Crystal record: SrPtZnAs2 (I-4m2)

SrPtZnAs2 was built from SrPdZnAs2 (I-4m2) by replacing Pd by Pt.

VASP relaxed the cell in r2SCAN, with PBE PAW potentials (Zn, As, Sr_sv, Pt), a 520 eV cutoff, Gaussian smearing of 0.1 eV. A copy was also relaxed with PBEsol (GPAW) and the machine-learned potential PET-MAD-S 1.6.

Computing times, on virtual CPUs of a shared Intel Xeon server
Method | k-points | One run
r2SCAN (VASP) | 9×9×9 | not given
r2SCAN (GPAW) | 9×9×9 | 8 min on 6 CPUs
PBEsol (GPAW) | 9×9×9 | 7.5 min on 2 CPUs
MS-B86bl (VASP) | 9×9×9 | not given
PET-MAD-S 1.6 | n/a | under 1 s on 1 CPU
One run is the wall time to compute the 5-atom cell from scratch, at fixed geometry with those k-points, plus any analysis of its bands, orbitals and charges, which differs between methods.

A machine-learned potential finds that this structure, once disturbed, distorts and gains at least 50 meV per atom. The density of states is a broadened average over interpolated bands, and can be 20% or more from the value at the Fermi level itself.

Method | Formation energy (eV/atom) | Volume per atom (Å³) | Bulk modulus (GPa) | Density of states at E_F (states/eV per atom)
r2SCAN | −0.703 | 20.69 | n/a | 0.41
PBEsol | −0.612 | 20.03 | n/a | 0.40
PET-MAD-S 1.6 | −0.704 | 20.78 | 58 | n/a

It has no band gap in r2SCAN, and the states at the Fermi level are mainly Pt d and As p.

At 0 K, PET-MAD-S 1.6 finds a vibration that is very soft or unstable.

{"space_group": "I-4m2 (No. 119)", "abc_angstrom": [4.111, 4.111, 12.241], "angles": [90, 90, 90], "sites": [["Zn", "2d", 0.5, 0, 0.25], ["As", "4e", 0, 0, 0.3748], ["Sr", "2a", 0, 0, 0], ["Pt", "2c", 0, 0.5, 0.25]]}